Relaxed structures: FeTe2

Films of FeTe2 with (010) faces were cut to different thicknesses. Each has the bulk's composition, and bare surfaces. The in-plane lattice was held at the bulk's, and all atoms relaxed.

The (010) surface of FeTe2 (Pnnm), 6.2 Å film, relaxed in PBEsol (GPAW) (doubtful):
6
Lattice="3.8338 0 0 0 5.164 0 0 0 17.8007" pbc="T T F"
Te 1.917 3.851 6.404
Fe 0 5.088 7.49
Te 1.917 1.389 8.155
Te 0 3.971 9.646
Fe 1.917 2.506 10.31
Te 0 1.269 11.396
